Hexagonal WMo2C3 from first principles

The starting structure is that of MoC (P-6m2), with 1/3 of the Mo replaced by W in one ordered arrangement.

The DFT code relaxed the cell in LDA, with the DFT code's soft PAW datasets, plane waves to 420 eV, Gaussian smearing of 0.1 eV. A copy was also relaxed with the machine-learned potential PET-OMat-S.

Computing times, on virtual CPUs of a shared Intel Xeon (Granite Rapids) server
Method | k-points | One run
LDA | 15×15×5 | 31 s on 1 CPU
r2SCAN+SOC | 15×15×5 | 4.3 min on 1 CPU
PET-OMat-S | n/a | under 1 s on 1 CPU
One run is the wall time to compute the 6-atom cell from scratch, at fixed geometry with those k-points, plus any analysis of its bands, orbitals and charges, which differs between methods.

The density of states is a broadened average over interpolated bands, and can be 20% or more from the value at the Fermi level itself. The formation energy's elemental references include diamond-cubic C.

The crystal is hexagonal, P-6m2 (No. 187), with a = 2.879 Å, c = 8.398 Å. Its sites are C 2g (0, 0, 0.167), 1b (0, 0, 1/2); Mo 2i (2/3, 1/3, 0.334); W 1e (2/3, 1/3, 0).

Formation energy (eV/atom): LDA gives −0.234, PET-OMat-S gives −0.204
Volume per atom (Å³): LDA gives 10.05, PET-OMat-S gives 10.46
Bulk modulus (GPa): LDA gives 399, PET-OMat-S gives 356
Density of states at E_F (states/eV per atom): LDA gives 0.19
Shear modulus (GPa): LDA gives 277, PET-OMat-S gives 240
Highest phonon at Γ (cm⁻¹): LDA gives 735, PET-OMat-S gives 711

It has no band gap in LDA, and the states at the Fermi level are mainly Mo d, C p and W d.

At 0 K, LDA finds no imaginary vibration at the zone centre.